Relaxed structures from a DFT study of interstitial Mo in Dy2O3 (Ia-3)

They can include metastable forms and reference structures, such as a clean host or a free molecule. Learned potentials proposed many of the starting structures, and made any amorphous part.

A periodic cell (Dy64MoO96, charge +4, atomic moments summing to 1.8 μB), relaxed in r2SCAN:
161
Lattice="-10.5989 -10.5989 0 -10.5989 0 -10.5989 0 -10.5989 -10.5989" pbc="T T T"
Dy -15.896 -15.896 -21.187
O -12.12 -11.958 -20.138
O -14.829 -14.406 -19.829
O -17.261 -16.962 -19.702
Dy -13.605 -15.91 -18.544
Dy -12.948 -10.555 -18.523
Dy -15.904 -13.242 -18.214
Dy -10.626 -7.907 -18.211
O -17.263 -14.852 -17.4
O -14.54 -11.635 -17.382
O -9.259 -9.504 -17.408
O -16.97 -19.703 -17.277
O -14.842 -17.409 -17.281
O -11.695 -12.1 -17.249
O -14.394 -14.53 -16.95
O -19.713 -17.257 -16.934
O -12.096 -9.227 -16.929
Dy -15.869 -21.13 -15.859
Dy -13.255 -18.198 -15.902
Dy -15.898 -15.894 -15.91
Dy -18.544 -13.58 -15.908
Dy -13.289 -12.912 -15.877
Dy -10.613 -10.585 -15.878
Dy -7.971 -8.255 -15.864
Dy -10.638 -15.929 -15.827
O -14.421 -19.834 -14.882
O -17.382 -17.277 -14.861
O -12.088 -14.524 -14.851
O -9.084 -11.949 -14.796
O -14.408 -9.215 -14.841
O -11.619 -17.375 -14.535
O -16.936 -14.413 -14.542
O -14.858 -12.084 -14.521
O -9.561 -9.101 -14.527
O -11.656 -6.788 -14.512
O -14.514 -16.955 -14.406
O -19.83 -14.841 -14.396
O -9.225 -14.839 -14.389
O -11.969 -11.636 -14.401
O -6.672 -9.552 -14.409
Dy -15.893 -18.535 -13.583
Dy -10.634 -13.225 -13.552
Dy -18.215 -15.92 -13.292
Dy -13.585 -10.593 -13.262
Dy -12.901 -5.295 -13.255
Dy -12.915 -15.903 -13.235
Dy -8.284 -10.575 -13.205
Dy -2.999 -10.602 -13.242
Dy -10.597 -18.542 -12.897
Dy -15.865 -13.271 -12.945
Dy -5.281 -13.252 -12.876
Dy -10.606 -7.961 -12.915
O -11.966 -20.173 -12.081
O -9.215 -16.955 -12.104
O -14.529 -14.86 -12.096
O -17.274 -11.656 -12.108
O -6.669 -11.655 -12.101
O -11.985 -9.541 -12.091
O -9.229 -6.345 -12.089
O -11.641 -14.412 -11.976
O -20.222 -12.056 -11.996
O -9.563 -12.083 -11.956
O -14.88 -9.122 -11.962
O -4.245 -9.109 -11.985
O -6.339 -6.796 -11.971
O -11.597 -3.818 -11.955
O -12.091 -17.281 -11.656
O -17.415 -14.547 -11.701
O -3.787 -11.982 -11.655
O -6.788 -14.536 -11.645
O -14.41 -11.971 -11.646
O -9.117 -9.218 -11.637
O -12.078 -6.662 -11.615
Dy -18.583 -12.931 -10.897
Dy -15.861 -10.568 -10.668
Dy -10.651 -21.162 -10.618
Dy -7.95 -18.186 -10.612
Dy -15.886 -15.911 -10.619
Dy -10.588 -15.898 -10.596
Dy -13.21 -13.583 -10.62
Dy -7.955 -12.916 -10.59
Dy -10.6 -10.602 -10.588
Dy -5.305 -10.61 -10.6
Dy -13.244 -8.299 -10.595
Dy -2.66 -8.286 -10.608
Dy -7.929 -7.642 -10.634
Dy -10.63 -5.367 -10.639
Dy -13.267 -3.008 -10.632
O -9.101 -14.533 -9.551
O -17.373 -9.234 -9.611
O -6.786 -9.239 -9.564
O -14.399 -6.686 -9.554
O -3.804 -6.67 -9.568
O -12.104 -11.966 -9.547
O -8.799 -3.855 -9.326
O -9.546 -17.402 -9.229
O -14.805 -14.396 -9.249
O -17.182 -12.385 -9.166
O -6.346 -12.098 -9.233
O -11.657 -9.087 -9.217
O -1.048 -9.103 -9.224
O -9.529 -6.793 -9.22
O -11.959 -14.861 -9.116
O -9.236 -11.644 -9.098
O -14.542 -9.594 -9.125
O -3.924 -9.559 -9.117
O -6.64 -6.394 -9.09
O -11.947 -4.299 -9.116
O -9.183 -1.239 -8.957
Dy -10.595 -13.254 -8.283
Dy -5.274 -7.99 -8.286
Dy -15.864 -7.931 -8.307
Dy -10.866 -2.626 -8.261
Dy -12.894 -10.586 -7.953
Dy -7.617 -10.603 -7.954
Dy -18.276 -10.325 -7.974
Dy -2.952 -5.342 -7.974
Dy -8.283 -15.893 -7.944
Dy -8.221 -5.573 -7.924
Mo -7.95 -2.649 -7.949
Dy -10.634 -7.966 -7.591
Dy -5.034 -2.671 -7.637
O -6.718 -4.06 -6.942
O -14.551 -11.597 -6.783
O -9.238 -9.533 -6.795
O -11.956 -6.303 -6.772
O -1.378 -6.339 -6.782
O -9.554 -14.398 -6.666
O -11.669 -12.09 -6.668
O -6.354 -9.094 -6.669
O -4.253 -6.794 -6.674
O -9.316 -3.505 -6.732
O -7.096 -1.443 -6.572
O -3.781 -3.938 -6.359
O -6.799 -11.963 -6.347
O -12.1 -9.211 -6.345
O -9.126 -6.662 -6.287
Dy -10.596 -15.886 -5.299
Dy -13.232 -12.889 -5.266
Dy -10.603 -10.6 -5.31
Dy -5.312 -10.598 -5.303
Dy -7.95 -8.31 -5.286
Dy -2.641 -7.611 -5.29
Dy -5.249 -5.334 -5.28
Dy -7.915 -2.965 -5
O -9.112 -11.96 -4.253
O -6.78 -6.662 -4.288
O -1.515 -3.915 -4.243
O -9.567 -9.101 -3.92
O -6.276 -3.841 -3.902
O -4.303 -1.48 -3.943
O -11.992 -11.634 -3.814
O -6.684 -9.541 -3.794
O -3.934 -6.323 -3.817
Dy -10.619 -13.244 -3.022
Dy -5.303 -7.954 -3
Dy -8.317 -10.557 -2.683
Dy -7.583 -5.34 -2.617
O -3.908 -4.263 -1.486
O -6.333 -6.795 -1.38
O -9.12 -9.235 -1.011

A periodic cell (Dy64MoO96, charge +2, atomic moments summing to 1.8 μB), relaxed in r2SCAN:
161
Lattice="-10.5989 -10.5989 0 -10.5989 0 -10.5989 0 -10.5989 -10.5989" pbc="T T T"
O -12.171 -12.02 -20.026
O -14.701 -14.286 -19.798
O -17.259 -16.911 -19.708
Dy -13.56 -16.051 -18.556
Mo -13.248 -13.249 -18.548
Dy -12.937 -10.446 -18.54
Dy -16.094 -13.252 -18.214
Dy -10.582 -7.944 -18.199
O -14.502 -11.793 -17.457
O -17.289 -14.888 -17.372
O -9.237 -9.587 -17.388
O -16.954 -19.692 -17.277
O -14.842 -17.407 -17.266
O -11.795 -12.211 -17.298
O -14.325 -14.477 -17.07
O -19.709 -17.283 -16.942
O -12.076 -9.223 -16.911
Dy -13.234 -18.223 -15.877
Dy -15.895 -15.915 -15.892
Dy -18.566 -13.603 -15.875
Dy -10.594 -10.604 -15.881
Dy -7.952 -8.296 -15.902
Dy -13.274 -12.926 -15.676
O -14.414 -19.817 -14.863
O -17.379 -17.258 -14.88
O -9.111 -11.978 -14.857
O -14.409 -9.237 -14.873
O -12.103 -14.546 -14.81
O -11.635 -17.4 -14.521
O -16.917 -14.403 -14.532
O -14.893 -12.063 -14.49
O -9.583 -9.124 -14.541
O -11.64 -6.796 -14.524
O -14.522 -16.936 -14.407
O -19.817 -14.861 -14.412
O -9.223 -14.861 -14.394
O -11.97 -11.654 -14.374
O -6.684 -9.544 -14.409
Dy -15.906 -18.546 -13.597
Dy -10.572 -13.266 -13.561
Dy -18.201 -15.895 -13.252
Dy -8.296 -10.593 -13.251
Dy -2.992 -10.577 -13.279
Dy -12.894 -5.329 -13.277
Dy -12.905 -15.921 -13.218
Dy -13.603 -10.569 -13.22
Dy -10.59 -18.55 -12.901
Dy -15.91 -13.246 -12.882
Dy -5.325 -13.231 -12.936
Dy -10.601 -7.949 -12.905
O -11.974 -20.16 -12.09
O -9.214 -16.953 -12.088
O -14.524 -14.848 -12.098
O -17.278 -11.636 -12.085
O -6.675 -11.637 -12.103
O -11.976 -9.539 -12.095
O -9.237 -6.321 -12.082
O -11.635 -14.413 -11.956
O -20.178 -12.094 -11.965
O -9.559 -12.083 -11.974
O -14.856 -9.102 -11.973
O -4.263 -9.097 -11.976
O -6.354 -6.79 -11.984
O -11.603 -3.835 -12.007
O -17.4 -14.522 -11.652
O -3.795 -11.952 -11.687
O -9.107 -9.216 -11.656
O -12.082 -17.279 -11.634
O -6.787 -14.519 -11.64
O -14.403 -11.965 -11.637
O -12.087 -6.662 -11.624
Dy -13.223 -2.972 -10.821
Dy -10.602 -21.181 -10.605
Dy -7.945 -18.202 -10.595
Dy -15.896 -15.893 -10.602
Dy -10.595 -15.9 -10.587
Dy -13.244 -13.587 -10.592
Dy -18.529 -12.895 -10.622
Dy -7.973 -12.905 -10.615
Dy -15.893 -10.598 -10.588
Dy -10.607 -10.593 -10.596
Dy -5.311 -10.589 -10.612
Dy -13.249 -8.296 -10.602
Dy -2.663 -8.274 -10.62
Dy -7.949 -7.603 -10.608
Dy -10.578 -5.308 -10.6
O -12.096 -11.966 -9.553
O -17.386 -9.214 -9.555
O -6.802 -9.224 -9.565
O -14.421 -6.675 -9.586
O -3.811 -6.666 -9.561
O -9.098 -14.525 -9.549
O -9.071 -3.936 -9.546
O -9.542 -17.404 -9.22
O -14.854 -14.403 -9.23
O -16.944 -12.092 -9.229
O -6.381 -12.094 -9.242
O -11.647 -9.096 -9.224
O -1.056 -9.09 -9.232
O -9.558 -6.79 -9.224
O -11.967 -14.854 -9.098
O -9.238 -11.636 -9.111
O -14.528 -9.544 -9.099
O -3.949 -9.531 -9.101
O -6.673 -6.343 -9.114
O -9.208 -1.01 -9.125
O -11.995 -4.106 -9.04
Dy -10.602 -13.244 -8.287
Dy -15.914 -7.954 -8.298
Dy -5.315 -7.93 -8.293
Dy -10.403 -2.647 -8.283
Dy -18.188 -10.588 -7.95
Dy -7.635 -10.57 -7.965
Dy -2.989 -5.299 -7.953
Dy -8.308 -15.91 -7.948
Dy -12.909 -10.6 -7.945
Dy -8.263 -5.328 -7.933
Dy -10.583 -7.968 -7.605
Dy -5.295 -2.654 -7.611
O -14.53 -11.644 -6.8
O -9.225 -9.555 -6.784
O -11.949 -6.368 -6.797
O -1.37 -6.355 -6.799
O -6.66 -4.263 -6.787
O -9.552 -14.405 -6.669
O -11.643 -12.095 -6.668
O -6.34 -9.109 -6.674
O -4.251 -6.802 -6.674
O -9.516 -3.804 -6.656
O -6.826 -11.962 -6.352
O -12.087 -9.233 -6.337
O -9.096 -6.674 -6.333
O -3.801 -3.933 -6.345
O -6.8 -1.373 -6.349
Dy -10.604 -15.899 -5.31
Dy -13.252 -12.91 -5.306
Dy -15.902 -10.598 -5.311
Dy -10.601 -10.604 -5.296
Dy -5.32 -10.59 -5.298
Dy -7.949 -8.295 -5.29
Dy -2.649 -7.602 -5.297
Dy -10.587 -5.309 -5.286
Dy -5.291 -5.306 -5.302
Dy -7.925 -2.993 -5.284
O -1.495 -3.933 -4.261
O -9.097 -11.976 -4.246
O -6.79 -6.683 -4.242
O -9.544 -9.108 -3.914
O -6.339 -3.815 -3.925
O -4.263 -1.486 -3.942
O -11.973 -11.649 -3.8
O -6.661 -9.577 -3.816
O -3.921 -6.359 -3.803
Dy -10.587 -13.251 -3.016
Dy -5.297 -7.95 -2.994
Dy -8.296 -10.602 -2.647
Dy -7.602 -5.306 -2.647
O -3.928 -4.244 -1.524
O -6.315 -6.775 -1.357
O -9.117 -9.239 -1.018
Dy -5.304 -5.294 -0.017

A periodic cell (Dy64MoO96), relaxed in r2SCAN:
161
Lattice="-10.5989 -10.5989 0 -10.5989 0 -10.5989 0 -10.5989 -10.5989" pbc="T T T"
Dy -15.884 -15.89 -21.186
Dy -10.607 -10.611 -21.183
O -12.074 -11.998 -20.078
O -14.778 -14.423 -19.798
O -17.266 -16.936 -19.698
Dy -12.938 -10.497 -18.564
Dy -13.559 -16.001 -18.531
Mo -13.246 -13.251 -18.545
Dy -16.001 -13.232 -18.237
Dy -10.594 -7.942 -18.202
O -17.302 -14.874 -17.38
O -14.499 -11.719 -17.373
O -9.23 -9.562 -17.398
O -16.95 -19.7 -17.271
O -14.851 -17.419 -17.255
O -11.717 -12.074 -17.296
O -14.424 -14.5 -17.017
O -19.709 -17.273 -16.943
O -12.081 -9.195 -16.922
Dy -13.241 -18.224 -15.88
Dy -15.892 -15.888 -15.912
Dy -10.603 -15.894 -15.902
Dy -18.555 -13.594 -15.894
Dy -15.887 -10.613 -15.906
Dy -10.612 -10.606 -15.908
Dy -7.956 -8.291 -15.902
Dy -13.232 -12.938 -15.796
O -14.414 -19.824 -14.858
O -17.391 -17.262 -14.868
O -9.102 -11.974 -14.858
O -14.399 -9.231 -14.86
O -12.082 -14.549 -14.803
O -11.638 -17.403 -14.518
O -16.936 -14.399 -14.529
O -14.873 -12.082 -14.494
O -9.569 -9.106 -14.535
O -11.644 -6.788 -14.524
O -14.523 -16.939 -14.401
O -19.824 -14.854 -14.41
O -9.219 -14.859 -14.394
O -11.955 -11.646 -14.378
O -6.681 -9.548 -14.408
Dy -15.907 -18.541 -13.598
Dy -10.581 -13.257 -13.573
Dy -18.206 -15.894 -13.255
Dy -8.299 -10.591 -13.255
Dy -2.994 -10.585 -13.266
Dy -12.903 -5.304 -13.256
Dy -12.903 -15.913 -13.23
Dy -13.593 -10.595 -13.241
Dy -10.59 -18.555 -12.899
Dy -15.901 -13.248 -12.898
Dy -5.317 -13.241 -12.922
Dy -10.603 -7.942 -12.907
O -11.974 -20.158 -12.095
O -9.217 -16.95 -12.088
O -14.522 -14.852 -12.094
O -17.272 -11.644 -12.087
O -6.679 -11.638 -12.103
O -11.972 -9.547 -12.096
O -9.236 -6.329 -12.091
O -11.634 -14.406 -11.956
O -20.16 -12.098 -11.967
O -9.56 -12.083 -11.973
O -14.854 -9.111 -11.972
O -4.26 -9.095 -11.978
O -6.351 -6.79 -11.98
O -11.623 -3.817 -12.002
O -17.396 -14.525 -11.65
O -3.816 -11.949 -11.693
O -9.109 -9.218 -11.65
O -12.083 -17.274 -11.637
O -6.797 -14.524 -11.638
O -14.398 -11.972 -11.636
O -12.098 -6.668 -11.636
Dy -13.265 -2.961 -10.701
Dy -7.942 -18.207 -10.595
Dy -15.9 -15.892 -10.604
Dy -10.593 -15.901 -10.591
Dy -13.245 -13.591 -10.595
Dy -18.541 -12.904 -10.603
Dy -7.967 -12.904 -10.613
Dy -15.893 -10.605 -10.593
Dy -10.606 -10.593 -10.6
Dy -5.294 -10.604 -10.593
Dy -13.249 -8.3 -10.602
Dy -2.657 -8.276 -10.616
Dy -7.956 -7.6 -10.607
Dy -10.609 -5.286 -10.592
O -9.103 -14.523 -9.552
O -12.098 -11.97 -9.554
O -17.386 -9.225 -9.554
O -6.803 -9.22 -9.559
O -14.416 -6.704 -9.574
O -3.806 -6.657 -9.564
O -9.078 -3.943 -9.552
O -9.547 -17.397 -9.225
O -14.854 -14.4 -9.228
O -16.936 -12.099 -9.226
O -6.394 -12.083 -9.249
O -11.645 -9.104 -9.222
O -1.046 -9.079 -9.241
O -9.559 -6.797 -9.223
O -11.969 -14.855 -9.099
O -9.241 -11.635 -9.106
O -14.526 -9.562 -9.099
O -3.949 -9.504 -9.115
O -6.674 -6.339 -9.114
O -11.997 -4.181 -9.124
O -9.194 -1.025 -9.116
Dy -10.601 -13.246 -8.291
Dy -15.903 -7.957 -8.293
Dy -5.314 -7.932 -8.294
Dy -10.497 -2.667 -8.26
Dy -7.623 -10.582 -7.956
Dy -2.992 -5.298 -7.952
Dy -8.299 -15.902 -7.948
Dy -18.197 -10.596 -7.95
Dy -12.906 -10.602 -7.946
Dy -8.274 -5.318 -7.941
Dy -10.583 -7.968 -7.603
Dy -5.296 -2.653 -7.606
O -14.528 -11.643 -6.798
O -9.223 -9.561 -6.783
O -11.949 -6.395 -6.783
O -1.372 -6.337 -6.798
O -6.657 -4.264 -6.791
O -9.561 -14.399 -6.672
O -11.643 -12.098 -6.669
O -6.339 -9.102 -6.673
O -4.253 -6.795 -6.675
O -9.504 -3.816 -6.649
O -6.82 -11.956 -6.345
O -12.091 -9.242 -6.334
O -9.095 -6.679 -6.338
O -3.8 -3.929 -6.343
O -6.795 -1.377 -6.345
Dy -10.604 -15.893 -5.304
Dy -13.252 -12.907 -5.301
Dy -10.597 -10.606 -5.293
Dy -7.942 -8.299 -5.29
Dy -2.648 -7.599 -5.296
Dy -5.292 -5.306 -5.297
Dy -7.931 -2.996 -5.284
Dy -5.305 0.001 -5.306
O -1.499 -3.927 -4.262
O -9.1 -11.973 -4.247
O -6.789 -6.681 -4.247
O -9.547 -9.109 -3.918
O -6.338 -3.816 -3.924
O -4.264 -1.493 -3.941
O -11.974 -11.645 -3.803
O -6.662 -9.57 -3.807
O -3.926 -6.352 -3.801
Dy -10.596 -13.25 -2.999
Dy -5.295 -7.957 -2.991
Dy -8.29 -10.603 -2.642
Dy -7.6 -5.309 -2.643
O -3.943 -4.254 -1.52
O -6.328 -6.792 -1.362
O -9.107 -9.237 -1.029

A periodic cell (Dy64MoO96, charge +6), relaxed in r2SCAN:
161
Lattice="-10.5989 -10.5989 0 -10.5989 0 -10.5989 0 -10.5989 -10.5989" pbc="T T T"
O -12.494 -12.065 -19.864
O -17.251 -16.896 -19.73
O -14.567 -14 -19.73
Mo -13.248 -13.25 -18.546
Dy -10.556 -7.921 -18.177
O -14.433 -11.932 -17.795
O -17.243 -14.928 -17.382
O -11.93 -12.498 -17.362
O -9.247 -9.602 -17.364
O -16.952 -19.675 -17.286
O -14.823 -17.384 -17.271
O -13.995 -14.435 -17.229
O -19.701 -17.292 -16.938
O -12.084 -9.254 -16.868
Dy -18.576 -13.618 -15.854
Dy -7.937 -8.304 -15.898
Dy -10.598 -5.301 -15.897
Dy -13.219 -18.257 -15.848
Dy -15.963 -16.005 -15.831
Dy -10.532 -10.534 -15.792
Dy -13.254 -12.981 -15.529
O -14.414 -19.817 -14.859
O -17.385 -17.273 -14.87
O -14.432 -9.246 -14.9
O -12.109 -14.571 -14.783
O -9.109 -11.968 -14.845
O -14.929 -12.083 -14.552
O -11.638 -17.395 -14.528
O -16.895 -14.432 -14.545
O -9.571 -9.112 -14.523
O -11.639 -6.796 -14.503
O -14.529 -16.951 -14.408
O -19.804 -14.858 -14.401
O -9.23 -14.859 -14.401
O -11.972 -11.673 -14.412
O -6.681 -9.543 -14.404
Dy -15.907 -18.57 -13.573
Dy -10.55 -13.278 -13.539
Dy -2.976 -10.568 -13.307
Dy -12.879 -5.343 -13.276
Dy -18.193 -15.898 -13.236
Dy -12.923 -15.93 -13.188
Dy -13.619 -10.555 -13.22
Dy -8.275 -10.591 -13.226
Dy -5.349 -13.219 -12.956
Dy -10.591 -18.527 -12.922
Dy -15.918 -13.253 -12.88
Dy -10.6 -7.961 -12.893
O -11.968 -20.145 -12.088
O -9.217 -16.954 -12.091
O -14.535 -14.842 -12.104
O -17.293 -11.639 -12.096
O -6.669 -11.638 -12.095
O -11.987 -9.545 -12.121
O -9.224 -6.327 -12.085
O -11.635 -14.417 -11.955
O -20.201 -12.065 -11.951
O -9.561 -12.083 -11.979
O -14.858 -9.102 -11.992
O -4.261 -9.102 -11.967
O -6.355 -6.793 -11.98
O -11.569 -3.815 -11.944
O -17.421 -14.51 -11.652
O -14.413 -11.96 -11.671
O -3.789 -11.926 -11.711
O -9.105 -9.217 -11.654
O -12.083 -17.279 -11.636
O -6.79 -14.53 -11.65
O -12.066 -6.652 -11.595
Dy -10.493 -5.367 -10.664
Dy -7.962 -18.194 -10.597
Dy -15.894 -15.884 -10.595
Dy -10.602 -15.893 -10.583
Dy -13.241 -13.577 -10.591
Dy -18.52 -12.879 -10.642
Dy -8.009 -12.923 -10.63
Dy -15.899 -10.598 -10.599
Dy -10.614 -10.602 -10.593
Dy -5.329 -10.569 -10.628
Dy -13.244 -8.317 -10.618
Dy -2.679 -8.24 -10.647
Dy -7.928 -7.623 -10.607
O -17.396 -9.205 -9.558
O -6.796 -9.229 -9.558
O -3.819 -6.656 -9.562
O -14.415 -6.646 -9.629
O -9.093 -14.535 -9.541
O -12.101 -11.961 -9.55
O -9.113 -3.926 -9.524
O -6.414 -12.108 -9.272
O -9.545 -17.421 -9.209
O -14.85 -14.396 -9.236
O -16.971 -12.084 -9.237
O -11.656 -9.093 -9.234
O -1.075 -9.113 -9.225
O -9.547 -6.79 -9.229
O -11.961 -14.85 -9.096
O -9.242 -11.635 -9.118
O -14.537 -9.526 -9.112
O -3.973 -9.485 -9.088
O -6.68 -6.338 -9.114
O -9.253 -0.97 -9.114
O -12.064 -3.969 -8.702
Dy -10.605 -13.241 -8.276
Dy -15.942 -7.978 -8.318
Dy -5.331 -7.89 -8.273
Dy -10.231 -2.644 -8.217
Dy -8.316 -15.918 -7.953
Dy -7.658 -10.549 -7.978
Dy -13.515 -5.669 -7.954
Dy -2.978 -5.293 -7.956
Dy -18.181 -10.579 -7.943
Dy -12.921 -10.605 -7.941
Dy -2.383 -10.232 -7.944
Dy -8.241 -5.349 -7.919
Dy -5.667 -13.252 -7.682
Dy -10.567 -8.008 -7.623
Dy -5.293 -2.657 -7.62
O -14.537 -11.647 -6.801
O -9.218 -9.56 -6.782
O -11.925 -6.414 -6.809
O -1.362 -6.372 -6.784
O -6.657 -4.264 -6.779
O -9.526 -14.413 -6.66
O -11.647 -12.101 -6.66
O -6.352 -9.108 -6.667
O -4.243 -6.805 -6.662
O -9.485 -3.789 -6.626
O -6.785 -11.972 -6.373
O -6.805 -1.364 -6.355
O -12.08 -9.242 -6.334
O -9.102 -6.668 -6.338
O -3.798 -3.937 -6.346
Dy -13.256 -12.921 -5.305
Dy -15.896 -10.604 -5.313
Dy -10.604 -10.613 -5.301
Dy -7.971 -8.274 -5.29
Dy -2.654 -7.582 -5.279
Dy -10.57 -5.329 -5.269
Dy -5.285 -5.296 -5.303
Dy -7.89 -2.975 -5.267
Dy -5.406 -10.531 -5.233
O -9.076 -11.987 -4.245
O -6.793 -6.681 -4.243
O -1.486 -3.938 -4.226
O -9.544 -9.105 -3.917
O -6.338 -3.815 -3.917
O -4.264 -1.481 -3.941
O -11.962 -11.655 -3.792
O -6.675 -9.571 -3.811
O -3.911 -6.354 -3.776
Dy -10.579 -13.244 -3.017
Dy -5.299 -7.937 -3.003
Dy -8.304 -10.599 -2.66
Dy -7.624 -5.307 -2.67
O -3.926 -4.225 -1.484
O -6.327 -6.787 -1.374
O -9.113 -9.224 -1.027
Dy -2.644 -2.917 -0.366
Dy -10.535 -10.493 -0.066
Dy -5.367 -5.365 -0.105

A periodic cell (Dy64MoO96, charge +1, atomic moments summing to 0.8 μB), relaxed in r2SCAN:
161
Lattice="-10.5989 -10.5989 0 -10.5989 0 -10.5989 0 -10.5989 -10.5989" pbc="T T T"
O -12.131 -11.993 -20.05
O -14.75 -14.366 -19.803
O -17.265 -16.925 -19.701
Dy -13.573 -16.046 -18.556
Mo -13.249 -13.248 -18.548
Dy -12.924 -10.451 -18.54
Dy -16.046 -13.257 -18.224
Dy -10.585 -7.935 -18.198
O -17.295 -14.885 -17.369
O -14.504 -11.746 -17.431
O -9.232 -9.571 -17.395
O -16.954 -19.698 -17.275
O -14.85 -17.42 -17.262
O -11.747 -12.131 -17.293
O -14.366 -14.503 -17.046
O -19.707 -17.276 -16.941
O -12.07 -9.202 -16.911
Dy -13.238 -18.225 -15.88
Dy -15.89 -15.903 -15.899
Dy -18.562 -13.598 -15.884
Dy -10.6 -10.607 -15.893
Dy -7.955 -8.294 -15.899
Dy -13.257 -12.923 -15.751
O -14.412 -19.822 -14.858
O -17.382 -17.259 -14.876
O -9.105 -11.977 -14.858
O -14.402 -9.232 -14.87
O -12.09 -14.545 -14.823
O -11.637 -17.403 -14.52
O -16.926 -14.402 -14.531
O -14.886 -12.07 -14.502
O -9.577 -9.114 -14.537
O -11.642 -6.789 -14.52
O -14.519 -16.938 -14.405
O -19.819 -14.855 -14.408
O -9.22 -14.86 -14.393
O -11.962 -11.647 -14.376
O -6.682 -9.547 -14.408
Dy -15.907 -18.543 -13.599
Dy -10.581 -13.259 -13.571
Dy -18.203 -15.897 -13.254
Dy -8.3 -10.589 -13.253
Dy -2.996 -10.585 -13.268
Dy -12.899 -5.313 -13.262
Dy -12.902 -15.911 -13.229
Dy -13.598 -10.584 -13.235
Dy -10.59 -18.552 -12.898
Dy -15.904 -13.246 -12.894
Dy -5.317 -13.237 -12.926
Dy -10.6 -7.943 -12.903
O -11.978 -20.157 -12.092
O -9.216 -16.95 -12.089
O -14.523 -14.851 -12.098
O -17.276 -11.641 -12.089
O -6.678 -11.636 -12.104
O -11.975 -9.542 -12.098
O -9.238 -6.321 -12.083
O -11.634 -14.409 -11.96
O -20.17 -12.095 -11.966
O -9.559 -12.085 -11.975
O -14.855 -9.108 -11.977
O -4.261 -9.093 -11.977
O -6.351 -6.789 -11.981
O -11.611 -3.828 -11.995
O -17.397 -14.521 -11.655
O -3.808 -11.951 -11.674
O -9.108 -9.216 -11.651
O -12.085 -17.274 -11.639
O -6.793 -14.519 -11.639
O -14.401 -11.969 -11.64
O -12.095 -6.666 -11.627
Dy -13.24 -2.974 -10.746
Dy -7.944 -18.202 -10.598
Dy -15.899 -15.89 -10.603
Dy -10.594 -15.899 -10.591
Dy -5.298 -15.89 -10.604
Dy -13.244 -13.589 -10.598
Dy -18.535 -12.898 -10.613
Dy -7.968 -12.901 -10.612
Dy -15.894 -10.602 -10.595
Dy -10.607 -10.594 -10.6
Dy -5.31 -10.588 -10.609
Dy -0.008 -10.593 -10.598
Dy -13.251 -8.303 -10.604
Dy -2.661 -8.271 -10.617
Dy -7.954 -7.598 -10.608
Dy -10.594 -5.298 -10.59
O -9.1 -14.523 -9.551
O -12.098 -11.967 -9.552
O -17.389 -9.22 -9.556
O -6.805 -9.22 -9.561
O -14.427 -6.695 -9.587
O -3.81 -6.66 -9.563
O -9.077 -3.936 -9.55
O -9.543 -17.397 -9.222
O -14.852 -14.399 -9.23
O -16.939 -12.095 -9.229
O -6.375 -12.09 -9.246
O -11.646 -9.099 -9.224
O -1.049 -9.076 -9.236
O -9.559 -6.793 -9.22
O -11.968 -14.851 -9.1
O -9.237 -11.634 -9.11
O -14.528 -9.558 -9.102
O -3.946 -9.523 -9.107
O -6.675 -6.339 -9.112
O -11.993 -4.151 -9.066
O -9.203 -1.012 -9.128
Dy -10.599 -13.243 -8.289
Dy -15.913 -7.963 -8.299
Dy -5.313 -7.929 -8.296
Dy -10.452 -2.641 -8.273
Dy -18.194 -10.593 -7.951
Dy -7.627 -10.58 -7.96
Dy -2.99 -5.299 -7.954
Dy -8.303 -15.903 -7.947
Dy -12.908 -10.599 -7.944
Dy -8.271 -5.317 -7.938
Dy -10.585 -7.968 -7.602
Dy -5.299 -2.654 -7.609
O -14.529 -11.645 -6.798
O -9.223 -9.559 -6.786
O -11.952 -6.374 -6.791
O -1.37 -6.34 -6.796
O -6.661 -4.263 -6.788
O -9.558 -14.401 -6.669
O -11.645 -12.097 -6.668
O -6.34 -9.105 -6.678
O -4.252 -6.798 -6.674
O -9.524 -3.808 -6.652
O -6.822 -11.962 -6.348
O -12.088 -9.237 -6.335
O -9.094 -6.678 -6.337
O -3.8 -3.93 -6.346
O -6.798 -1.375 -6.347
Dy -10.603 -15.894 -5.303
Dy -13.253 -12.908 -5.3
Dy -15.903 -10.598 -5.307
Dy -10.598 -10.606 -5.295
Dy -5.305 -10.599 -5.308
Dy -7.945 -8.299 -5.29
Dy -2.647 -7.595 -5.294
Dy -10.588 -5.309 -5.289
Dy -5.292 -5.303 -5.298
Dy -7.93 -2.996 -5.286
O -1.497 -3.929 -4.258
O -9.1 -11.975 -4.244
O -6.79 -6.681 -4.247
O -9.547 -9.108 -3.917
O -6.339 -3.813 -3.923
O -4.264 -1.489 -3.938
O -11.974 -11.646 -3.8
O -6.661 -9.577 -3.815
O -3.923 -6.355 -3.801
Dy -10.593 -13.251 -3.004
Dy -5.299 -7.954 -2.995
Dy -8.295 -10.599 -2.644
Dy -7.599 -5.308 -2.645
O -3.937 -4.251 -1.522
O -6.321 -6.783 -1.361
O -9.115 -9.237 -1.022
